Monoclinic CrCoSi6As6 from first principles

The starting structure is that of CoSi3P3 (P21), with the Co on one of its sites replaced by Cr, and P replaced by As.

VASP relaxed the atoms and the lattice in PBE, with PBE PAW potentials (Si, Cr_pv, Co, As), a 520 eV cutoff, Gaussian smearing of 0.1 eV and 4×5×2 k-points along the computed cell's own vectors. The spins are collinear and spin–orbit coupling is left out, so no moment has an orbital part. An atom's moment is the part within a sphere round it, so the atoms' moments needn't add up to the cell's. In a test, such moments on V to Ni lay typically 0.2 to 0.4 μB from measured ordered moments. In a test, a search of spin orders like the one below ended with antiparallel spins for three in four known antiferromagnets, and with parallel ones for seven in eight ferromagnets.

Computing times, on virtual CPUs of a shared Intel Xeon server
Method | k-points | Work | Runs | Total CPU time
PBE (VASP) | 4×5×2 | 1 cell of 28 atoms, relaxed | 3 | 3 h
A total includes any relaxation, mostly from another method's geometry, and further runs for band edges, spin states, other properties or references, whose cells and meshes can differ.

The PBE formation energy is against the pure elements, each relaxed by the same method, and has no fitted corrections. In a test on known compounds, such values lay typically 0.05 eV per atom from measured enthalpies, and over 0.18 in one case of ten. It doesn't show whether the crystal is stable against other compounds.

The crystal is monoclinic (P21). Its 28-atom cell in POSCAR format:
CrCoSi6As6
1.0
6.2705 0 -0.0207
0 6.0402 0
-0.0725 0 13.6272
Si Cr Co As
12 2 2 12
Direct
0.833 0.4759 0.3101
0.167 0.9759 0.6899
0.3824 0.4402 0.218
0.6176 0.9402 0.782
0.0693 0.8268 0.9577
0.9307 0.3268 0.0423
0.4724 0.4009 0.6832
0.5276 0.9009 0.3168
0.9422 0.4946 0.5769
0.0578 0.9946 0.4231
0.3525 0.4211 0.9306
0.6475 0.9211 0.0694
0.5101 0.0287 0.6154
0.4899 0.5287 0.3846
0.0118 0.4713 0.8887
0.9882 0.9713 0.1113
0.9649 0.0949 0.832
0.0351 0.5949 0.168
0.43 0.0201 0.9298
0.57 0.5201 0.0702
0.8878 0.1005 0.5734
0.1122 0.6005 0.4266
0.3472 0.0482 0.1724
0.6528 0.5482 0.8276
0.8686 0.0787 0.2738
0.1314 0.5787 0.7262
0.5935 0.645 0.5571
0.4065 0.145 0.4429

Spin moments in μB, in the same order of atoms:
PBE: −0.02 −0.02 −0.03 −0.03 0.00 0.00 −0.01 −0.01 0.03 0.03 0.00 0.00 2.62 2.62 0.03 0.03 0.01 0.01 0.00 0.00 0.00 0.00 0.00 0.00 0.02 0.02 −0.03 −0.03

Net spin moment of the 28-atom cell: PBE gives 6.00 μB
Formation energy: PBE gives −0.069 eV/atom
Volume: PBE gives 18.43 Å³ per atom

In PBE the state given has parallel spins, and a gap at the computed k-points. Its spins started with sizes of 3 μB on Cr and 2.5 μB on Co. The crystal was first relaxed from a start with parallel spins, and one other pattern of signs was then tried at that geometry. The first state is the one given. The other had antiparallel spins that cancel, and lay 22 meV per atom of Cr above it. An order that wasn't tried may lie lower. The relaxation kept the symmetry of the atoms and their starting spins. Any distortions of under 0.02 Å were then averaged out.